Relaxed structures: MnFeGa

In MnFeGa, every Ga atom was replaced by Cd, In or Sn. Each began in the structure of MnFeGa, and the atoms and the lattice relaxed within its symmetry.

MnFeGa (Pnma), spin-polarized, relaxed in r2SCAN:
{"group": "Pnma", "cell": {"a": 5.002, "b": 4.112, "c": 7.7}, "sites": [["Fe", "4c", 0.1367, 0.25, 0.4796], ["Ga", "4c", 0.1815, 0.25, 0.1498], ["Mn", "4c", 0.1133, 0.25, 0.8215]]}

MnFeGa (Pnma), spin-polarized, relaxed in HSE06 (doubtful):
{"group": "Pnma", "cell": {"a": 5.099, "b": 4.205, "c": 8.03}, "sites": [["Fe", "4c", 0.1424, 0.25, 0.4841], ["Ga", "4c", 0.191, 0.25, 0.1553], ["Mn", "4c", 0.1182, 0.25, 0.8275]]}

MnFeCd (Pnma), spin-polarized, relaxed in r2SCAN:
{"group": "Pnma", "cell": {"a": 4.936, "b": 4.586, "c": 8.399}, "sites": [["Cd", "4c", 0.1525, 0.25, 0.1576], ["Fe", "4c", 0.1275, 0.25, 0.5024], ["Mn", "4c", 0.1662, 0.25, 0.828]]}

MnFeCd (Pnma), spin-polarized, relaxed in HSE06 (doubtful):
{"group": "Pnma", "cell": {"a": 5.003, "b": 4.769, "c": 8.651}, "sites": [["Cd", "4c", 0.1706, 0.25, 0.1597], ["Fe", "4c", 0.1378, 0.25, 0.5044], ["Mn", "4c", 0.1539, 0.25, 0.8305]]}

MnFeIn (Pnma), spin-polarized, relaxed in r2SCAN:
{"group": "Pnma", "cell": {"a": 5.328, "b": 4.333, "c": 8.226}, "sites": [["Fe", "4c", 0.1173, 0.25, 0.4811], ["In", "4c", 0.1377, 0.25, 0.1365], ["Mn", "4c", 0.1699, 0.25, 0.8059]]}

MnFeIn (Pnma), spin-polarized, relaxed in HSE06 (doubtful):
{"group": "Pnma", "cell": {"a": 5.925, "b": 4.053, "c": 8.694}, "sites": [["Fe", "4c", 0.1001, 0.25, 0.433], ["In", "4c", 0.1279, 0.25, 0.0964], ["Mn", "4c", 0.147, 0.25, 0.7625]]}

MnFeCd (Pnma), held on the lattice of MnFeGa, spin-polarized, relaxed in PBEsol (doubtful):
{"group": "Pnma", "cell": {"a": 4.882, "b": 4.063, "c": 7.497}, "sites": [["Cd", "4c", 0.1058, 0.25, 0.1406], ["Fe", "4c", 0.1191, 0.25, 0.5089], ["Mn", "4c", 0.216, 0.25, 0.807]]}

MnFeCd (Pnma), held on the lattice of MnFeGa, spin-polarized, relaxed in r2SCAN (doubtful):
{"group": "Pnma", "cell": {"a": 5.002, "b": 4.112, "c": 7.698}, "sites": [["Cd", "4c", 0.1001, 0.25, 0.1137], ["Fe", "4c", 0.0958, 0.25, 0.4584], ["Mn", "4c", 0.199, 0.25, 0.7823]]}

MnFeCd (Pnma), held on the lattice of MnFeGa, spin-polarized, relaxed in HSE06 (doubtful):
{"group": "Pnma", "cell": {"a": 5.098, "b": 4.206, "c": 8.029}, "sites": [["Cd", "4c", 0.0876, 0.25, 0.0986], ["Fe", "4c", 0.0819, 0.25, 0.4387], ["Mn", "4c", 0.2017, 0.25, 0.765]]}
